Relaxed structures from a DFT study of interstitial Ni in CaF2 (Fm-3m)

They can include metastable forms and reference structures, such as a clean host or a free molecule. Learned potentials proposed many of the starting structures, and made any amorphous part.

A periodic cell (Ca20F40Ni, charge -1, net moment 1 μB), relaxed in HSE06:
61
Lattice="-2.7192 5.4383 8.1575 8.1575 5.4383 2.7192 -8.1575 5.4383 -2.7192" pbc="T T T"
F -6.88 6.688 -1.404
F -4.228 6.74 -1.361
Ca -2.744 2.645 -0.062
Ca -5.461 5.38 -0.018
Ca 0.099 5.17 0.062
Ca -2.927 8.224 0.095
F -4.098 4.035 1.311
F -1.365 3.958 1.325
F -6.842 6.726 1.335
F 1.396 3.895 1.397
F 3.998 4.051 1.364
F 1.372 6.581 1.41
F -4.185 6.787 1.374
F -4.212 9.525 1.432
F -1.543 9.536 1.417
F 1.403 9.513 1.414
F -1.485 6.694 1.478
Ca -0.059 8.093 2.554
Ca -0.017 2.597 2.663
Ca -2.772 5.395 2.669
Ca 2.694 5.389 2.735
Ca -5.526 8.103 2.746
Ca -2.775 10.864 2.747
F -1.337 4.081 3.935
F -9.472 9.528 3.885
F -4.122 12.218 3.935
F 6.749 6.719 4.036
F 1.333 6.762 4.043
F 4.047 6.763 4.011
F -1.37 12.207 4.02
F 1.308 4.009 4.06
F -4.107 6.751 4.054
F -1.384 6.761 4.081
F -6.859 9.443 4.05
F 1.331 9.442 4.052
F -4.122 9.451 4.074
F -1.393 9.465 4.062
Ca -2.659 13.67 5.245
Ca -0.001 5.429 5.373
Ca -2.738 8.074 5.422
Ca 2.685 8.111 5.39
Ca -5.494 10.776 5.412
Ca -0.013 10.769 5.389
F 4.055 9.5 6.705
F -1.233 12.056 6.709
F -4.11 6.728 6.765
F -1.39 6.707 6.785
F 1.339 6.725 6.757
F -4.081 9.336 6.773
F -6.832 9.438 6.754
F -1.337 9.367 6.795
F 1.341 9.44 6.781
F 1.349 12.172 6.763
Ni -3.855 12.418 7.047
Ca -0.012 8.025 8.131
Ca 2.656 10.847 8.118
Ca -0.189 13.514 8.111
F -2.726 13.568 8.13
Ca -2.777 16.108 8.105
F 3.957 9.596 9.396
F 1.306 12.186 9.469

A periodic cell (Ca20F40Ni, charge -2), relaxed in HSE06:
61
Lattice="-2.7192 5.4383 8.1575 8.1575 5.4383 2.7192 -8.1575 5.4383 -2.7192" pbc="T T T"
Ca -2.681 2.748 -0.056
Ca -2.701 8.113 -0.068
Ca -5.538 5.415 -0.032
Ca -0.007 10.805 0.049
Ni 1.551 1.582 1.027
F 1.527 4.281 1.229
F -1.421 9.389 1.244
F -3.981 4.064 1.325
F -1.272 4.071 1.325
F -4.022 6.781 1.308
F -1.308 6.76 1.259
F 1.395 6.827 1.323
F 1.44 9.351 1.264
F -4.043 9.521 1.317
F -6.693 6.836 1.544
Ca -2.63 5.434 2.638
Ca -0.006 2.564 2.73
Ca 2.747 5.444 2.682
Ca -5.363 8.194 2.682
Ca 0.039 8.236 2.662
Ca -2.561 10.84 2.687
F -0.009 10.861 2.765
F -1.289 6.77 3.923
F 1.387 4.065 4.02
F -3.983 6.796 4.015
F 1.395 6.762 4.02
F 4.073 6.782 4.042
F 6.617 6.819 3.989
F -9.47 9.475 4.024
F -4.05 9.52 4.048
F -6.746 9.574 4.016
F -4.041 12.227 4.039
F -1.334 4.089 4.05
F -1.435 9.374 4.099
F 1.488 9.362 4.096
F -1.459 12.298 4.155
Ca 0.025 10.852 5.203
Ca 0.037 5.441 5.362
Ca -2.683 8.114 5.434
Ca 2.836 8.128 5.376
Ca -5.386 10.887 5.382
Ca -2.683 13.625 5.439
F -1.351 6.731 6.531
F 1.532 9.68 6.644
F -4.072 6.796 6.744
F 1.444 6.864 6.684
F -6.731 9.536 6.749
F -1.258 9.541 6.674
F -3.937 12.222 6.744
F -6.544 12.282 6.675
F -4.018 9.521 6.753
F 4.16 9.519 6.751
F -1.234 12.214 6.761
F 1.489 12.328 6.848
Ca 0.259 8.382 7.97
Ca -2.614 10.865 8.113
Ca 2.807 10.938 8.1
Ca 0.066 13.595 8.102
F 4.11 9.504 9.439
F 1.501 9.603 9.457
F 1.397 12.264 9.505

A periodic cell (Ca20F40Ni, charge +4), relaxed in HSE06:
61
Lattice="-2.7192 5.4383 8.1575 8.1575 5.4383 2.7192 -8.1575 5.4383 -2.7192" pbc="T T T"
F -6.645 6.749 -1.562
Ca -5.297 5.426 -0.119
Ca -2.706 2.726 -0.002
Ca -2.705 8.165 0.001
Ca -0.036 5.348 0.138
Ca -0.102 10.903 0.108
F -6.74 6.435 1.125
F -4.059 4.067 1.288
F -4.003 6.761 1.299
F 1.319 6.815 1.258
F -4.217 9.521 1.282
F -1.388 6.728 1.363
F -1.447 9.459 1.386
F 1.43 4.07 1.451
F -6.996 8.847 1.539
F -1.32 3.989 1.55
F 1.244 9.575 1.554
Ca 0.183 2.508 2.378
Ca -2.757 5.438 2.644
Ca 2.786 5.535 2.578
Ca -5.119 8.05 2.63
Ca -2.846 10.781 2.627
Ca -0.094 8.041 2.702
Ni -8.135 8.149 2.71
F -7.266 9.267 3.793
F 1.294 6.426 4.027
F 4.082 6.783 3.987
F -1.47 9.545 4.044
F -1.496 6.74 4.095
F -4.17 6.781 4.111
F 1.373 9.084 4.093
F -4.267 9.533 4.067
F -3.845 12.245 4.097
F 6.743 6.731 4.221
F -9.577 9.847 4.281
F -0.862 12.477 4.351
F -1.067 3.885 4.643
Ca 0.168 10.466 5.242
Ca 2.86 8.086 5.417
Ca -2.817 8.241 5.468
Ca -5.268 10.994 5.532
Ca -2.99 13.735 5.546
Ca -0.134 5.842 5.623
F 1.12 12.419 6.21
F -6.711 9.596 6.637
F -1.11 12.883 6.605
F 1.502 6.769 6.822
F -1.348 7.203 6.788
F 1.528 9.579 6.78
F 4.208 9.55 6.77
F -1.273 9.865 6.835
F -6.671 12.307 6.767
F -4.072 6.824 6.866
F -4.053 9.545 6.889
F -3.898 12.252 6.878
Ca 0.125 8.277 8.166
Ca 2.784 10.889 8.226
Ca -0.153 13.813 8.488
F 1.349 12.336 9.323
F 1.412 9.595 9.507
F 4.019 9.573 9.58

A periodic cell (Ca20F40Ni, charge +4, net moment 4 μB), relaxed in HSE06:
61
Lattice="-2.7192 5.4383 8.1575 8.1575 5.4383 2.7192 -8.1575 5.4383 -2.7192" pbc="T T T"
F -6.753 6.778 -1.33
Ca -2.702 2.72 -0.004
Ca -5.382 5.422 -0.043
Ca -0.023 5.421 0.037
Ca -2.703 8.16 -0.002
Ca -0.014 10.891 0.028
F -4.066 4.078 1.328
F -4.107 6.783 1.331
F 1.349 6.78 1.323
F -4.094 9.539 1.334
F 1.352 9.533 1.33
F -1.369 4.099 1.401
F 1.4 4.096 1.386
F -1.371 6.803 1.362
F -1.365 9.518 1.361
F -6.966 6.98 1.54
Ca 0.019 2.717 2.486
Ca -2.743 5.461 2.677
Ca 2.767 5.454 2.685
Ni -8.141 8.161 2.716
Ca -5.195 8.163 2.719
Ca -0.013 8.158 2.676
Ca -2.733 10.867 2.684
F -6.966 9.342 3.894
F -9.341 9.365 3.915
F 1.39 6.794 4.039
F 1.393 9.538 4.038
F -4.09 6.786 4.1
F -1.382 6.781 4.061
F 4.091 6.801 4.053
F 6.793 6.781 4.105
F -4.095 9.54 4.102
F -1.379 9.526 4.062
F -4.033 12.223 4.05
F 1.21 3.924 4.24
F -1.179 12.395 4.239
F -1.161 3.901 4.261
Ca 0.017 5.692 5.435
Ca 2.777 8.16 5.406
Ca 0.017 10.629 5.436
Ca -2.932 13.6 5.433
Ca -2.743 8.162 5.464
Ca -5.38 10.898 5.474
F -1.159 12.419 6.612
F 1.213 12.394 6.632
F -4.056 6.8 6.816
F -1.356 6.795 6.832
F 1.415 6.782 6.811
F -6.755 9.537 6.752
F -4.057 9.516 6.823
F -1.358 9.539 6.834
F 1.413 9.525 6.809
F 4.128 9.541 6.768
F -6.753 12.242 6.79
F -4.019 12.221 6.821
Ca 0.044 8.159 8.196
Ca 2.766 10.869 8.184
Ca 0.016 13.595 8.383
F 1.398 9.519 9.508
F 4.124 9.539 9.536
F 1.399 12.22 9.484

A periodic cell (Ca20F40Ni, charge +4), relaxed in DD-RSH-CAM:
61
Lattice="-2.7192 5.4383 8.1575 8.1575 5.4383 2.7192 -8.1575 5.4383 -2.7192" pbc="T T T"
F -6.659 6.803 -1.69
Ca -5.303 5.524 -0.197
Ca -2.708 2.727 0
Ca -2.704 8.168 0
Ca -0.042 5.351 0.161
Ca -0.098 10.807 0.193
F -7.076 6.146 0.841
F 1.319 6.834 1.242
F -4.148 4.106 1.268
F -1.457 6.708 1.339
F -4.126 6.815 1.307
F -4.2 9.54 1.291
F -1.455 9.413 1.4
F -1.375 3.975 1.544
F 1.434 4.05 1.451
F -7.031 8.618 1.481
F 1.264 9.514 1.687
Ca 0.144 2.472 2.318
Ca 2.792 5.534 2.549
Ca -2.826 5.457 2.617
Ca -2.841 10.778 2.618
Ca -0.132 7.95 2.72
Ni -8.129 8.145 2.707
Ca -5.138 8.152 2.686
F -7.182 9.174 3.713
F 1.163 6.122 3.873
F 4.041 6.81 3.996
F -1.55 9.525 4.046
F -1.571 6.686 4.074
F -4.225 6.806 4.108
F -4.26 9.563 4.094
F -3.848 12.224 4.075
F 6.707 6.7 4.183
F 1.138 8.705 4.338
F -0.932 12.564 4.426
F -9.246 10.124 4.552
F -1.019 3.937 4.848
Ca 0.126 10.381 5.222
Ca -2.849 8.204 5.429
Ca 2.9 8.139 5.472
Ca -5.272 11 5.546
Ca -2.967 13.636 5.49
Ca -0.094 5.925 5.639
F 1.081 12.359 5.998
F -1.126 7.555 6.572
F -6.682 9.634 6.68
F -1.063 13.104 6.656
F 1.588 6.785 6.815
F 4.266 9.538 6.783
F 1.598 9.642 6.804
F -6.664 12.357 6.754
F -3.985 6.791 6.894
F -4.027 9.522 6.888
F -1.183 10.139 6.948
F -3.913 12.238 6.869
Ca 0.164 8.365 8.146
Ca 2.856 10.88 8.26
Ca -0.113 13.855 8.543
F 1.404 12.355 9.332
F 1.483 9.618 9.53
F 4.146 9.522 9.574

A periodic cell (Ca20F40Ni, charge +3, net moment 3 μB), relaxed in DD-RSH-CAM:
61
Lattice="-2.7192 5.4383 8.1575 8.1575 5.4383 2.7192 -8.1575 5.4383 -2.7192" pbc="T T T"
F -6.767 6.785 -1.321
Ca -2.718 2.718 -0.003
Ca -5.398 5.417 -0.043
Ca -0.04 5.416 0.037
Ca -2.72 8.157 -0.003
F -4.076 4.081 1.318
F -4.125 6.784 1.346
F 1.329 6.785 1.316
F -4.122 9.531 1.347
F 1.33 9.527 1.316
F -1.37 4.091 1.403
F 1.39 4.09 1.397
F -1.398 6.794 1.353
F -1.397 9.52 1.353
F -6.996 6.992 1.559
Ca 0.012 2.718 2.491
Ca -2.759 5.461 2.675
Ca 2.759 5.457 2.677
Ni -8.157 8.157 2.717
Ca -5.211 8.158 2.727
Ca -0.058 8.156 2.682
Ca -2.757 10.855 2.677
Ca 8.118 5.458 2.756
F -9.321 9.323 3.876
F -6.998 9.324 3.88
F 1.364 6.785 4.023
F 4.082 6.794 4.038
F 1.364 9.53 4.023
F -4.038 12.223 4.045
F -4.121 6.785 4.107
F -1.412 6.781 4.073
F 6.788 6.784 4.12
F -4.12 9.529 4.107
F -1.411 9.528 4.073
F -1.157 3.881 4.274
F 1.166 3.887 4.276
F -1.162 12.425 4.27
Ca 0.002 5.71 5.436
Ca 2.754 8.157 5.38
Ca -0.001 10.604 5.435
Ca -2.947 13.594 5.425
Ca -2.754 8.157 5.491
Ca -5.399 10.898 5.476
F -1.164 12.429 6.593
F 1.159 12.43 6.599
F -4.081 6.793 6.833
F -1.363 6.784 6.847
F 1.411 6.784 6.798
F -6.787 9.529 6.75
F -4.082 9.519 6.834
F -1.363 9.529 6.847
F 1.412 9.531 6.798
F 4.121 9.529 6.763
F -6.759 12.232 6.798
F -4.034 12.221 6.806
Ca 0.058 8.157 8.19
Ca 2.758 10.853 8.195
Ca -0.011 13.595 8.38
F 1.398 9.52 9.518
F 4.123 9.529 9.525
F 1.37 12.222 9.47

A periodic cell (Ca20F40Ni, charge +2, net moment 2 μB), relaxed in DD-RSH-CAM:
61
Lattice="-2.7192 5.4383 8.1575 8.1575 5.4383 2.7192 -8.1575 5.4383 -2.7192" pbc="T T T"
F -6.755 6.777 -1.429
Ca -2.72 2.719 -0.003
Ca -5.399 5.421 -0.021
Ca -0.026 5.425 0.039
Ca -2.719 8.157 -0.003
F -4.063 4.064 1.337
F -6.723 6.686 1.297
F -4.013 6.769 1.347
F 1.337 6.787 1.333
F -4.116 9.521 1.337
F -1.343 4.058 1.425
F 1.382 4.088 1.379
F -1.36 6.773 1.36
F -1.393 9.502 1.358
F 1.317 9.537 1.424
F -6.923 9.195 1.481
Ca 0.071 2.646 2.512
Ca -2.722 5.431 2.699
Ca 2.744 5.45 2.676
Ca 8.118 5.454 2.734
Ca -5.24 8.09 2.667
Ca -0.043 8.126 2.696
Ni -8.156 8.154 2.714
Ca -2.753 10.845 2.677
F -7.092 9.382 3.935
F 4.078 6.78 4.038
F 1.348 6.683 4.063
F -4.106 6.781 4.098
F -1.412 6.794 4.076
F 6.773 6.774 4.116
F 1.374 9.379 4.066
F -4.167 9.523 4.08
F -1.411 9.528 4.06
F -9.594 9.629 4.136
F -3.99 12.231 4.073
F -1.067 12.364 4.212
F -1.223 3.956 4.351
Ca 2.771 8.122 5.406
Ca 0.069 10.649 5.367
Ca -0.07 5.662 5.505
Ca -2.771 8.191 5.465
Ca -5.402 10.909 5.477
Ca -2.916 13.664 5.486
F 1.227 12.352 6.521
F -1.23 12.557 6.666
F -4.096 6.812 6.814
F 1.411 6.783 6.812
F -1.374 6.935 6.804
F -6.774 9.541 6.752
F -4.077 9.533 6.834
F 1.412 9.516 6.795
F 4.107 9.534 6.772
F -1.349 9.63 6.809
F -4.04 12.232 6.816
F -6.764 12.252 6.794
Ca 0.044 8.186 8.175
Ca 2.721 10.884 8.17
Ca -0.072 13.669 8.358
F 1.342 12.256 9.447
F 1.359 9.542 9.511
F 4.011 9.546 9.523

A periodic cell (Ca20F40Ni, charge +1, net moment 1 μB), relaxed in DD-RSH-CAM:
61
Lattice="-2.7192 5.4383 8.1575 8.1575 5.4383 2.7192 -8.1575 5.4383 -2.7192" pbc="T T T"
F -6.794 6.794 -1.386
Ca -2.718 2.718 -0.003
Ca -5.424 5.435 -0.002
Ca -2.719 8.157 -0.003
F -4.072 4.065 1.341
F -1.345 4.076 1.325
F -1.353 6.795 1.348
F 1.347 6.788 1.349
F 1.372 4.088 1.365
F 4.073 4.08 1.365
F -6.739 6.725 1.362
F -4.041 6.785 1.353
F 4.064 6.799 1.388
F -4.115 9.505 1.365
F -1.382 9.518 1.359
F 1.356 9.519 1.38
Ca 0.008 2.718 2.57
Ca -2.713 5.436 2.705
Ca 2.723 5.423 2.718
Ca 8.143 5.441 2.716
Ca -5.324 8.088 2.721
Ni -8.157 8.157 2.716
Ca -0.022 8.159 2.7
Ca -2.739 10.866 2.7
F -6.959 9.345 3.986
F 1.225 3.922 4.142
F -1.401 4.149 4.069
F 1.353 6.739 4.061
F -4.043 6.793 4.088
F 4.074 6.778 4.078
F 6.783 6.787 4.1
F -1.364 6.872 4.076
F 1.361 9.446 4.076
F -4.129 9.52 4.076
F -9.577 9.589 4.07
F -1.381 9.583 4.078
F -4.029 12.232 4.076
F -1.199 12.406 4.166
Ca -0.06 5.563 5.433
Ca 2.739 8.129 5.418
Ca 0.061 10.75 5.438
Ca -2.834 13.663 5.43
Ca -2.739 8.184 5.453
Ca -5.418 10.886 5.452
F -1.225 12.392 6.729
F 1.381 6.731 6.793
F -4.085 6.809 6.811
F -1.361 6.868 6.794
F 1.364 9.441 6.795
F -6.783 9.526 6.772
F -4.075 9.536 6.793
F 4.043 9.52 6.782
F -1.352 9.574 6.809
F -6.776 12.233 6.793
F -4.042 12.247 6.787
F 1.402 12.164 6.801
Ca 0.021 8.154 8.172
Ca -2.723 10.889 8.152
Ca 2.714 10.877 8.165
Ca -0.008 13.595 8.301
F 4.041 9.528 9.518

A periodic cell (Ca20F40Ni), relaxed in DD-RSH-CAM:
61
Lattice="-2.7192 5.4383 8.1575 8.1575 5.4383 2.7192 -8.1575 5.4383 -2.7192" pbc="T T T"
F -4.093 4.057 -1.295
F -4.132 6.752 -1.344
F -6.811 6.854 -1.323
Ca -5.458 5.418 0.044
Ca -0.045 5.473 -0.009
Ca -2.79 8.062 -0.036
Ca 0.006 0.106 0.087
Ca -2.741 2.693 0.06
F -4.227 9.339 1.224
F 1.309 4.111 1.346
F 4.045 6.794 1.349
F -1.352 9.362 1.279
F -4.11 4.026 1.422
F -1.384 4.04 1.401
F -4.072 6.725 1.392
F -1.395 6.733 1.37
F -6.74 6.762 1.354
F 1.328 6.811 1.421
F 1.334 9.546 1.435
Ca -2.825 10.519 2.405
Ca -0.004 2.771 2.742
Ca 2.652 5.43 2.691
Ca -5.516 8.09 2.731
Ca -0.01 8.14 2.741
Ca -2.75 5.408 2.773
F -4.475 11.935 3.815
F 4.075 6.671 3.957
F -4.099 9.365 3.993
F -1.358 9.548 3.999
F 1.301 4.094 4.098
F -4.118 6.741 4.11
F 6.794 6.711 4.146
F 1.351 6.807 4.111
F -1.386 6.863 4.098
F -6.804 9.511 4.111
F 1.333 9.506 4.12
Ni -2.754 12.24 4.105
F -1.403 4.238 4.215
F -9.434 9.705 4.265
F -1.032 12.544 4.393
Ca -2.753 8.198 5.435
Ca 0.012 5.515 5.476
Ca 2.668 8.175 5.454
Ca -5.5 10.836 5.467
Ca -0.014 10.869 5.473
Ca -2.678 13.963 5.802
F -4.109 6.872 6.838
F -1.432 6.881 6.817
F 1.321 9.538 6.808
F -4.121 9.565 6.807
F -1.394 9.58 6.787
F 1.303 12.237 6.817
F -4.14 12.333 6.782
F 1.235 6.843 6.855
F 4.012 9.496 6.929
F -1.421 12.372 6.97
Ca -0.047 8.188 8.164
Ca 2.663 10.903 8.187
Ca 0.003 13.615 8.238
F 1.32 9.498 9.493
F 4.006 9.681 9.648

A periodic cell (Ca20F40Ni, charge -1, net moment 1 μB), relaxed in DD-RSH-CAM:
61
Lattice="-2.7192 5.4383 8.1575 8.1575 5.4383 2.7192 -8.1575 5.4383 -2.7192" pbc="T T T"
F -6.894 6.679 -1.412
F -4.249 6.763 -1.335
Ca -2.747 2.632 -0.066
Ca 0.117 5.084 0.041
Ca -5.453 5.386 0.007
Ca -2.993 8.232 0.101
F 0.102 8.247 0.081
F -4.093 4.037 1.317
F -1.359 3.95 1.318
F -6.846 6.733 1.336
F 1.404 3.862 1.391
F 3.991 4.066 1.368
F 1.342 6.536 1.399
F -1.501 6.73 1.443
F -4.199 6.795 1.393
F -4.244 9.529 1.437
F -1.581 9.53 1.399
F 1.457 9.535 1.465
Ca -0.055 8.1 2.52
Ca -0.017 2.586 2.656
Ca -2.765 5.411 2.652
Ca 2.678 5.392 2.731
Ca -2.781 10.857 2.736
Ca -5.542 8.113 2.763
F -9.487 9.506 3.834
F -1.345 4.084 3.9
F -4.098 12.254 3.898
F 6.734 6.715 4.046
F 1.327 6.764 4.039
F 4.031 6.763 3.993
F -1.395 9.468 4.048
F -1.369 12.205 4.019
F 1.295 4.011 4.059
F -4.108 6.76 4.056
F -1.383 6.756 4.062
F -6.868 9.447 4.059
F -4.126 9.464 4.079
F 1.329 9.455 4.077
Ca -2.679 13.683 5.167
Ca -0.006 5.423 5.368
Ca -2.734 8.056 5.406
Ca 2.673 8.116 5.381
Ca -5.476 10.788 5.437
Ca -0.02 10.773 5.394
F 4.046 9.528 6.684
F -1.25 12.038 6.746
F -4.112 6.691 6.767
F -1.383 6.692 6.773
F 1.346 6.718 6.761
F -4.049 9.288 6.783
F -1.32 9.338 6.773
F 1.338 9.434 6.789
F -6.799 9.452 6.769
F 1.348 12.159 6.758
Ni -3.745 12.514 7.163
Ca -0.013 8.008 8.122
Ca 2.657 10.841 8.123
Ca -0.21 13.519 8.118
Ca -2.772 16.077 8.105
F 3.966 9.547 9.389
F 1.292 12.189 9.461

A periodic cell (Ca20F40Ni, charge -2), relaxed in DD-RSH-CAM:
61
Lattice="-2.7192 5.4383 8.1575 8.1575 5.4383 2.7192 -8.1575 5.4383 -2.7192" pbc="T T T"
Ca -2.696 8.118 -0.065
Ca -2.677 2.747 -0.046
Ca -5.552 5.398 -0.008
Ca -0.018 10.791 0.043
Ni 1.535 1.589 1.022
F 1.582 4.336 1.182
F -1.318 6.757 1.244
F -1.414 9.393 1.243
F -3.986 4.064 1.326
F -1.265 4.064 1.334
F -4.028 6.771 1.299
F 1.389 6.856 1.328
F 1.433 9.37 1.273
F -4.041 9.519 1.322
F -6.709 6.824 1.556
Ca -2.63 5.431 2.636
Ca 2.759 5.455 2.679
Ca -5.369 8.188 2.673
Ca 0.037 8.239 2.664
Ca -2.555 10.831 2.69
Ca -0.029 2.548 2.757
F -0.032 10.841 2.797
F -1.283 6.761 3.893
F 1.383 4.058 4.009
F -3.98 6.796 4.014
F 1.399 6.758 4.021
F 4.072 6.786 4.048
F 6.616 6.808 4
F -9.474 9.468 4.032
F -4.058 9.514 4.042
F -6.745 9.579 4.01
F -4.044 12.222 4.036
F -1.334 4.077 4.051
F -1.452 9.359 4.1
F 1.487 9.36 4.1
F -1.466 12.291 4.16
Ca 0.009 10.834 5.197
Ca 0.037 5.438 5.356
Ca -2.692 8.109 5.434
Ca 2.834 8.129 5.381
Ca -5.387 10.889 5.377
Ca -2.68 13.62 5.44
F -1.375 6.705 6.487
F -6.497 12.317 6.641
F 1.434 6.88 6.678
F -1.25 9.529 6.665
F 1.528 9.684 6.652
F -3.912 12.22 6.74
F -4.079 6.795 6.752
F -6.733 9.546 6.761
F -4.022 9.52 6.752
F 4.162 9.518 6.754
F -1.218 12.208 6.762
F 1.507 12.349 6.866
Ca 0.265 8.393 7.989
Ca -2.608 10.871 8.108
Ca 2.808 10.941 8.099
Ca 0.064 13.603 8.11
F 4.122 9.506 9.444
F 1.521 9.612 9.456
F 1.399 12.276 9.512

A periodic cell (Ca20F40Ni, charge +4, net moment 4 μB), relaxed in DD-RSH-CAM:
61
Lattice="-2.7192 5.4383 8.1575 8.1575 5.4383 2.7192 -8.1575 5.4383 -2.7192" pbc="T T T"
F -6.765 6.744 -1.254
Ca -5.32 5.377 -0.09
Ca -2.606 2.742 0.034
Ca 0.059 5.415 0.025
Ca -2.631 8.117 0.042
Ca -0.057 10.864 0.067
F -4.015 9.559 1.153
F -3.997 4.1 1.274
F 1.526 4.061 1.299
F -4.191 6.827 1.299
F -1.358 6.819 1.331
F 4.169 6.745 1.409
F 1.335 6.783 1.404
F -1.352 9.53 1.371
F 1.392 9.514 1.374
F -1.288 4.158 1.454
F -7.242 7.202 1.714
Ca 0.131 2.836 2.532
Ca -2.765 5.564 2.593
Ca -5.298 8.284 2.608
Ca -0.034 8.191 2.686
Ca -2.732 10.889 2.681
Ca 2.716 5.564 2.754
Ni -8.453 7.952 2.932
F -7.259 9.161 3.709
F 1.463 4.23 4.003
F -1.358 6.743 4.032
F -4.042 6.951 3.985
F 1.401 6.969 4.05
F -4.19 9.62 4.02
F -4.097 12.302 4.029
F 4.129 6.832 4.072
F -1.374 9.521 4.069
F 1.459 9.654 4.133
F 6.853 6.839 4.2
F -1.003 3.76 4.426
F -1.44 12.296 4.564
Ca 0.105 5.649 5.31
Ca 2.828 8.184 5.348
Ca -2.73 8.173 5.413
Ca -3.144 13.71 5.402
Ca 0.012 10.534 5.513
Ca -5.324 10.956 5.504
F -6.702 9.528 6.69
F 4.12 9.683 6.701
F -1.349 6.545 6.798
F 1.406 6.686 6.781
F -4.001 6.87 6.817
F -1.312 9.327 6.799
F -4.003 9.565 6.817
F 1.339 12.249 6.755
F -6.728 12.299 6.795
F -3.979 12.264 6.824
F -1.464 14.432 6.773
F -1.024 12.126 6.87
F 1.449 9.427 7.001
Ca -0.085 7.888 8.11
Ca 2.88 11.141 8.08
Ca 0.043 13.531 8.486
F 1.392 9.528 8.889
F 3.935 9.625 9.526

A periodic cell (Ca20F40Ni, charge +1, atomic moments summing to 1 μB), relaxed in r2SCAN:
61
Lattice="-2.7192 5.4383 8.1575 8.1575 5.4383 2.7192 -8.1575 5.4383 -2.7192" pbc="T T T"
F -6.799 6.82 -1.363
F -4.116 6.805 -1.371
F -4.042 4.073 -1.335
Ca 0.018 0.033 0.017
Ca -2.723 2.709 0.019
Ca -5.435 5.44 0
Ca -2.74 8.162 -0.001
Ca -0.004 5.521 0.107
F -1.356 4.078 1.308
F 1.351 4.094 1.321
F -6.829 6.806 1.336
F -4.095 9.498 1.327
F -1.336 9.504 1.325
F -4.072 4.059 1.363
F -4.092 6.784 1.355
F -1.378 6.812 1.394
F 1.381 6.819 1.391
F 4.09 6.801 1.382
F 1.379 9.533 1.366
Ca -2.71 10.795 2.612
Ca 0.01 2.731 2.7
Ca -2.731 5.407 2.703
Ca 2.722 5.44 2.719
Ca -5.451 8.143 2.698
Ca 0.027 8.155 2.72
F -4.101 9.446 4.019
F -1.323 9.449 4.036
F -1.362 4.011 4.063
F 1.354 4.076 4.056
F -4.083 6.73 4.062
F -1.347 6.729 4.059
F 1.375 6.796 4.086
F 4.093 6.784 4.117
F 6.8 6.801 4.13
F -6.818 9.513 4.066
F 1.403 9.511 4.09
F -9.506 9.586 4.096
F -3.996 12.087 4.212
F -1.457 12.074 4.239
Ca 0.013 5.436 5.418
Ca -2.713 8.038 5.359
Ca 2.734 8.14 5.439
Ca -5.582 10.882 5.43
Ni -2.718 10.878 5.438
Ca 0.149 10.872 5.446
Ca -2.719 13.717 5.519
F -3.977 9.681 6.638
F -1.437 9.668 6.665
F 1.367 6.813 6.782
F -4.07 6.866 6.814
F -1.344 6.855 6.785
F 1.359 9.503 6.813
F 4.069 9.461 6.812
F 1.386 12.242 6.81
F -4.11 12.305 6.841
F -1.332 12.309 6.858
Ca -0.008 8.176 8.157
Ca 2.713 10.88 8.179
Ca 0.019 13.611 8.179
F 1.349 9.521 9.509
F 4.073 9.589 9.538

A periodic cell (Ca20F40Ni, charge -1, atomic moments summing to 0.7 μB), relaxed in r2SCAN:
61
Lattice="-2.7192 5.4383 8.1575 8.1575 5.4383 2.7192 -8.1575 5.4383 -2.7192" pbc="T T T"
F -6.824 6.84 -1.41
F -4.165 6.792 -1.377
F -4.191 4.051 -1.323
Ca -2.763 8.176 -0.069
Ca -2.767 2.711 -0.007
Ca -5.503 5.456 -0.004
F -4.11 9.507 1.243
F -1.324 9.483 1.196
F -4.112 4.103 1.333
F -1.379 4.107 1.309
F 1.337 4.121 1.296
F -6.814 6.822 1.297
F -4.102 6.814 1.311
F -1.373 6.799 1.322
F 1.339 6.802 1.291
F 1.324 9.558 1.312
Ca -2.661 10.781 2.519
Ca -0.009 2.797 2.647
Ca 2.69 5.452 2.645
Ca 0.007 8.146 2.625
Ca -5.498 8.155 2.648
Ca -2.734 5.482 2.668
F 4.043 6.785 3.943
F -4.178 9.418 3.921
F -1.306 9.477 3.878
F 1.343 4.123 4.028
F -1.34 4.19 4.04
F -4.098 6.831 4.024
F 1.347 6.834 4.01
F 6.8 6.809 3.997
F -1.384 6.856 4.033
F -6.858 9.518 4.041
F 1.314 9.548 4.032
F -1.246 12.373 3.963
F -9.47 9.655 4.087
Ni -3.822 12.017 4.287
Ca -0.003 5.521 5.385
Ca 2.682 8.206 5.395
Ca -2.765 8.33 5.363
F -2.741 10.887 5.377
Ca -0.168 10.922 5.366
Ca -5.597 10.801 5.482
Ca -2.633 13.793 5.468
F -4.112 6.849 6.727
F -1.416 6.871 6.726
F 1.336 9.564 6.725
F 4.074 9.636 6.749
F 1.317 12.252 6.727
F 1.254 6.825 6.765
F -4.237 9.474 6.821
F -1.312 9.491 6.812
F -1.332 12.399 6.815
F -4.176 12.329 6.864
Ca -2.763 10.909 7.962
Ca -2.73 5.516 8.072
Ca -0.006 8.188 8.109
Ca 2.698 10.919 8.076
Ca -0.01 13.623 8.139
F 1.345 9.538 9.442
F 1.335 12.244 9.438
F 4.066 9.605 9.456
